Relaxed structures: AlBP2

One point defect at a time was put into AlBP2: B vacancy; P-on-B antisite; B interstitial. The perfect cell has 32 atoms. Its lattice was held, and the atoms relaxed.

A neutral B vacancy in AlBP2 (P-4m2), 32-atom cell, spin-polarized, relaxed in PBEsol (VASP):
{"group": "I-42m", "cell": {"a": 9.814, "c": 10.436}, "sites": [["Al", "16j", 0.0037, 0.2474, 0.244], ["B", "2b", 0, 0, 0.5], ["B", "4c", 0, 0.5, 0], ["B", "8i", 0.2435, 0.2435, 0.5015], ["P", "8i", 0.1207, 0.1207, 0.6058], ["P", "8i", 0.1312, 0.1312, 0.0923], ["P", "16j", 0.1227, 0.3731, 0.397]]}

A neutral P-on-B antisite in AlBP2 (P-4m2), 32-atom cell, relaxed in PBEsol (VASP):
{"group": "I-42m", "cell": {"a": 9.814, "c": 10.436}, "sites": [["Al", "16j", 0.0039, 0.2551, 0.7481], ["B", "2b", 0, 0, 0.5], ["B", "4c", 0, 0.5, 0], ["B", "8i", 0.2419, 0.2419, 0.4999], ["P", "2a", 0, 0, 0], ["P", "8i", 0.1206, 0.1206, 0.6037], ["P", "8i", 0.1453, 0.1453, 0.117], ["P", "16j", 0.1235, 0.3745, 0.3986]]}

A neutral B interstitial in AlBP2 (P-4m2), 32-atom cell, spin-polarized, relaxed in PBEsol (VASP):
{"group": "I222", "cell": {"a": 9.814, "b": 9.814, "c": 10.436}, "sites": [["Al", "8k", 0.0008, 0.2435, 0.2404], ["Al", "8k", 0.2414, 0.4984, 0.7497], ["B", "2b", 0, 0.5, 0.5], ["B", "2c", 0, 0, 0.5], ["B", "2d", 0, 0.5, 0], ["B", "4e", 0.0814, 0, 0], ["B", "8k", 0.2306, 0.236, 0.5004], ["P", "8k", 0.1172, 0.3692, 0.6056], ["P", "8k", 0.1176, 0.1155, 0.3928], ["P", "8k", 0.127, 0.375, 0.0997], ["P", "8k", 0.1568, 0.1407, 0.898]]}
